Relaxed structures: SnSi2O6

In SnSi2O6, every Sn atom was replaced by Ge or Zr. Each began in the structure of SnSi2O6, and the atoms and the lattice relaxed within its symmetry.

ZrSi2O6 (C2), relaxed in PBEsol (GPAW):
{"group": "C2", "cell": {"a": 9.906, "b": 4.895, "c": 5.791, "beta": 92.37}, "sites": [["O", "4c", 0.1059, 0.6765, 0.7076], ["O", "4c", 0.1263, 0.2339, 0.3203], ["O", "4c", 0.2311, 0.0963, 0.9147], ["Si", "4c", 0.2451, 0.7717, 0.8444], ["Zr", "2b", 0, 0.4434, 0.5]]}

GeSi2O6 (C2), held on the lattice of SnSi2O6, relaxed in PBEsol (GPAW) (doubtful):
{"group": "C2", "cell": {"a": 9.187, "b": 4.864, "c": 5.683, "beta": 90.64}, "sites": [["Ge", "2b", 0, 0.5319, 0.5], ["O", "4c", 0.0821, 0.327, 0.2822], ["O", "4c", 0.1324, 0.7466, 0.6316], ["O", "4c", 0.2181, 0.9255, 0.0593], ["Si", "4c", 0.2378, 0.2349, 0.167]]}
